Relaxed structures: Cu3IrIn8

In Cu3IrIn8, every In atom was replaced by Al, Zn, Ga or Cd. Each began in the structure of Cu3IrIn8, and the atoms and the lattice relaxed within its symmetry.

Cu3IrIn8 (Pm-3m), relaxed in optB86b-vdW (VASP):
{"group": "Pm-3m", "cell": {"a": 6.35}, "sites": [["Cu", "3d", 0, 0, 0.5], ["In", "8g", 0.25, 0.25, 0.25], ["Ir", "1b", 0.5, 0.5, 0.5]]}

Cu3IrIn8 (Pm-3m), relaxed in BEEF-vdW (VASP):
{"group": "Pm-3m", "cell": {"a": 6.484}, "sites": [["Cu", "3d", 0, 0, 0.5], ["In", "8g", 0.2513, 0.2513, 0.2513], ["Ir", "1b", 0.5, 0.5, 0.5]]}

Cu3IrIn8 (Pm-3m), relaxed in optB88-vdW (SIESTA):
{"group": "Pm-3m", "cell": {"a": 6.41}, "sites": [["Cu", "3d", 0, 0, 0.5], ["In", "8g", 0.2501, 0.2501, 0.2501], ["Ir", "1b", 0.5, 0.5, 0.5]]}

Cu3IrAl8 (Pm-3m), relaxed in PBEsol (our DFT code):
{"group": "Pm-3m", "cell": {"a": 5.77}, "sites": [["Al", "8g", 0.2487, 0.2487, 0.2487], ["Cu", "3d", 0, 0, 0.5], ["Ir", "1b", 0.5, 0.5, 0.5]]}

Cu3IrAl8 (Pm-3m), relaxed in r2SCAN+SOC (our DFT code):
{"group": "Pm-3m", "cell": {"a": 5.776}, "sites": [["Al", "8g", 0.2486, 0.2486, 0.2486], ["Cu", "3d", 0, 0, 0.5], ["Ir", "1b", 0.5, 0.5, 0.5]]}

Cu3IrAl8 (Pm-3m), relaxed in HSE06 (our DFT code):
{"group": "Pm-3m", "cell": {"a": 5.801}, "sites": [["Al", "8g", 0.2504, 0.2504, 0.2504], ["Cu", "3d", 0, 0, 0.5], ["Ir", "1b", 0.5, 0.5, 0.5]]}

Cu3IrZn8 (Pm-3m), relaxed in PBEsol (our DFT code):
{"group": "Pm-3m", "cell": {"a": 5.715}, "sites": [["Cu", "3d", 0, 0, 0.5], ["Ir", "1b", 0.5, 0.5, 0.5], ["Zn", "8g", 0.2473, 0.2473, 0.2473]]}

Cu3IrZn8 (Pm-3m), relaxed in r2SCAN+SOC (our DFT code):
{"group": "Pm-3m", "cell": {"a": 5.739}, "sites": [["Cu", "3d", 0, 0, 0.5], ["Ir", "1b", 0.5, 0.5, 0.5], ["Zn", "8g", 0.2477, 0.2477, 0.2477]]}

Cu3IrZn8 (Pm-3m), relaxed in HSE06 (our DFT code):
{"group": "Pm-3m", "cell": {"a": 5.835}, "sites": [["Cu", "3d", 0, 0, 0.5], ["Ir", "1b", 0.5, 0.5, 0.5], ["Zn", "8g", 0.2505, 0.2505, 0.2505]]}

Cu3IrGa8 (Pm-3m), relaxed in PBEsol (our DFT code):
{"group": "Pm-3m", "cell": {"a": 5.775}, "sites": [["Cu", "3d", 0, 0, 0.5], ["Ga", "8g", 0.2467, 0.2467, 0.2467], ["Ir", "1b", 0.5, 0.5, 0.5]]}

Cu3IrGa8 (Pm-3m), relaxed in r2SCAN+SOC (our DFT code):
{"group": "Pm-3m", "cell": {"a": 5.786}, "sites": [["Cu", "3d", 0, 0, 0.5], ["Ga", "8g", 0.2466, 0.2466, 0.2466], ["Ir", "1b", 0.5, 0.5, 0.5]]}

Cu3IrGa8 (Pm-3m), relaxed in HSE06 (our DFT code):
{"group": "Pm-3m", "cell": {"a": 5.834}, "sites": [["Cu", "3d", 0, 0, 0.5], ["Ga", "8g", 0.249, 0.249, 0.249], ["Ir", "1b", 0.5, 0.5, 0.5]]}

Cu3IrCd8 (Pm-3m), relaxed in PBEsol (our DFT code):
{"group": "Pm-3m", "cell": {"a": 6.197}, "sites": [["Cd", "8g", 0.2483, 0.2483, 0.2483], ["Cu", "3d", 0, 0, 0.5], ["Ir", "1b", 0.5, 0.5, 0.5]]}

Cu3IrCd8 (Pm-3m), relaxed in optB86b-vdW (VASP):
{"group": "Pm-3m", "cell": {"a": 6.274}, "sites": [["Cd", "8g", 0.2488, 0.2488, 0.2488], ["Cu", "3d", 0, 0, 0.5], ["Ir", "1b", 0.5, 0.5, 0.5]]}

Cu3IrCd8 (Pm-3m), relaxed in BEEF-vdW (VASP):
{"group": "Pm-3m", "cell": {"a": 6.443}, "sites": [["Cd", "8g", 0.2506, 0.2506, 0.2506], ["Cu", "3d", 0, 0, 0.5], ["Ir", "1b", 0.5, 0.5, 0.5]]}

Cu3IrCd8 (Pm-3m), relaxed in r2SCAN+SOC (our DFT code):
{"group": "Pm-3m", "cell": {"a": 6.249}, "sites": [["Cd", "8g", 0.2487, 0.2487, 0.2487], ["Cu", "3d", 0, 0, 0.5], ["Ir", "1b", 0.5, 0.5, 0.5]]}

Cu3IrCd8 (Pm-3m), relaxed in HISS (our DFT code):
{"group": "Pm-3m", "cell": {"a": 6.302}, "sites": [["Cd", "8g", 0.2509, 0.2509, 0.2509], ["Cu", "3d", 0, 0, 0.5], ["Ir", "1b", 0.5, 0.5, 0.5]]}

Cu3IrCd8 (Pm-3m), relaxed in HSE06 (our DFT code):
{"group": "Pm-3m", "cell": {"a": 6.318}, "sites": [["Cd", "8g", 0.2508, 0.2508, 0.2508], ["Cu", "3d", 0, 0, 0.5], ["Ir", "1b", 0.5, 0.5, 0.5]]}

Cu3IrCd8 (Pm-3m), relaxed in optB88-vdW (SIESTA):
{"group": "Pm-3m", "cell": {"a": 6.246}, "sites": [["Cd", "8g", 0.2487, 0.2487, 0.2487], ["Cu", "3d", 0, 0, 0.5], ["Ir", "1b", 0.5, 0.5, 0.5]]}

Cu3IrCd8 (Pm-3m), held on the lattice of Cu3IrIn8, relaxed in r2SCAN (our DFT code):
{"group": "Pm-3m", "cell": {"a": 6.315}, "sites": [["Cd", "8g", 0.2498, 0.2498, 0.2498], ["Cu", "3d", 0, 0, 0.5], ["Ir", "1b", 0.5, 0.5, 0.5]]}

Cu3IrCd8 (Pm-3m), held on the lattice of Cu3IrIn8, relaxed in PBEsol (our DFT code):
{"group": "Pm-3m", "cell": {"a": 6.28}, "sites": [["Cd", "8g", 0.2495, 0.2495, 0.2495], ["Cu", "3d", 0, 0, 0.5], ["Ir", "1b", 0.5, 0.5, 0.5]]}

Cu3IrCd8 (Pm-3m), held on the lattice of Cu3IrIn8, relaxed in r2SCAN+SOC (our DFT code):
{"group": "Pm-3m", "cell": {"a": 6.313}, "sites": [["Cd", "8g", 0.2496, 0.2496, 0.2496], ["Cu", "3d", 0, 0, 0.5], ["Ir", "1b", 0.5, 0.5, 0.5]]}

Cu3IrCd8 (Pm-3m), held on the lattice of Cu3IrIn8, relaxed in HSE06 (our DFT code):
{"group": "Pm-3m", "cell": {"a": 6.348}, "sites": [["Cd", "8g", 0.2513, 0.2513, 0.2513], ["Cu", "3d", 0, 0, 0.5], ["Ir", "1b", 0.5, 0.5, 0.5]]}
